Cubic TaW2Cu from first principles

TaW2Cu was derived from TaW2Mo (F-43m; itself made from W by substitution) by replacing Mo by Cu.

Our DFT code relaxed the cell in PBEsol, with our DFT code's soft PAW datasets, plane waves to 420 eV, Gaussian smearing of 0.1 eV. A copy was also relaxed with PBE+SOC (VASP) and the machine-learned potential PET-OMAD-S.

Computing times, on virtual CPUs of a shared Intel Xeon (Granite Rapids) server
Method | k-points | One run
PBEsol (our DFT code) | 11×11×11 | 34 s on 1 CPU
PBE+SOC (VASP) | 11×11×11 | not given
r2SCAN (our DFT code) | 11×11×11 | 2.7 min on 1 CPU
PET-OMAD-S | n/a | under 1 s on 1 CPU
One run is the wall time to compute the 4-atom cell from scratch, at fixed geometry with those k-points, plus any analysis of its bands, orbitals and charges, which differs between methods.

The crystal is cubic (F-43m). Its primitive cell in fractional coordinates:
a, b, c = 4.421, 4.421, 4.421 Å; α, β, γ = 60°, 60°, 60°
Cu 0 0 0
Ta 0.75 0.75 0.75
W 0.5 0.5 0.5
W 0.25 0.25 0.25

Property | PBEsol | PBE+SOC | PET-OMAD-S
Formation energy (eV/atom) | 0.245 | 0.255 | 0.239
Volume per atom (Å³) | 15.27 | 15.72 | 15.27
Bulk modulus (GPa) | 249 | n/a | 230
Shear modulus (GPa) | 59 | n/a | 36
Highest TO phonon at Γ (cm⁻¹) | 188 | n/a | 190

It has no band gap in PBEsol.

At 0 K, PBEsol finds no imaginary vibration at the zone centre, though PET-OMAD-S finds it unstable, with imaginary vibration in a supercell of 32 atoms (down to 28i cm⁻¹). In PBEsol it is unstable against its elements.